Tetragonal Rh2ZnPtBi8 from first principles

Rh2ZnPtBi8 was derived from RhPdBi4 (P4/mmm) by replacing 50% of the Pd by Zn in an ordered pattern, then replacing Pd by Pt.

We optimised the atoms and lattice with plane-wave PBEsol in our DFT code, keeping the symmetry. For comparison we relaxed it with the hybrid HSE06 (our DFT code), the machine-learned potential PET-OMat-S and r2SCAN (VASP).

Computing times, on virtual CPUs of a shared AMD EPYC server
Method | k-points | One run
PBEsol (our DFT code) | 5×5×5 | 43 s on 1 CPU
r2SCAN (VASP) | 5×5×5 | not given
OFR2 (VASP) | 5×5×5 | not given
HSE03 (our DFT code) | 5×5×5 | 41 s on 8 CPUs
HSE06 (our DFT code) | 5×5×5 | 56 s on 8 CPUs
PET-OMat-S | n/a | under 1 s on 1 CPU
PBEsol+DMFT (w2dynamics) | 6×6×6 | not given
One run is the wall time to compute the 12-atom cell from scratch, at fixed geometry with those k-points, plus any analysis of its bands, orbitals and charges, which differs between methods. DMFT's k-points and times are for primitive cells, which can have fewer atoms, and one run covers its bands and all the iterations of its loop.

HSE06 tends to make a metal's bands too wide and its moments too large, so a GGA is often nearer to measurement. The density of states is a broadened average over interpolated bands, and can be 20% or more from the value at the Fermi level itself.

Property | Method and value
Formation energy (eV/atom) | PBEsol gives −0.141, HSE06 gives −0.217, PET-OMat-S gives −0.106, r2SCAN gives −0.104
Volume per atom (Å³) | PBEsol gives 25.45, HSE06 gives 25.77, PET-OMat-S gives 26.76, r2SCAN gives 26.10
Bulk modulus (GPa) | PBEsol gives 85, PET-OMat-S gives 65
Density of states within 0.4 eV of E_F (states/eV per atom) | PBEsol gives 0.36, HSE06 gives 0.29, r2SCAN gives 0.35
Shear modulus (GPa) | PBEsol gives 26, PET-OMat-S gives 18
Debye temperature from elasticity (K) | PBEsol gives 169, PET-OMat-S gives 145
Highest phonon at Γ (cm⁻¹) | PBEsol gives 133, HSE06 gives 133, PET-OMat-S gives 122

It has no band gap in PBEsol, and the states at the Fermi level are mainly Bi p and Rh d. It has none in HSE03 or HSE06 either. Dynamical mean-field theory (PBEsol+DMFT in w2dynamics; U = 4.5 eV and J = 0.67 eV on Rh d) describes the paramagnet at 600 K. Such results depend on U and J. The paramagnet is a Fermi liquid. It has a mass enhancement of 1.0 and no large unscreened d moment.

At 0 K, PBEsol finds no imaginary vibration at the zone centre.

data_Rh2ZnPtBi8
_symmetry_space_group_name_H-M 'I4/mmm'
_symmetry_Int_Tables_number 139
_cell_length_a 6.734
_cell_length_b 6.734
_cell_length_c 13.47
_cell_angle_alpha 90
_cell_angle_beta 90
_cell_angle_gamma 90
loop_
_atom_site_label
_atom_site_fract_x
_atom_site_fract_y
_atom_site_fract_z
Rh1 0 0.5 0.25
Zn1 0 0 0.5
Pt1 0 0 0
Bi1 0.2466 0.2466 0.1293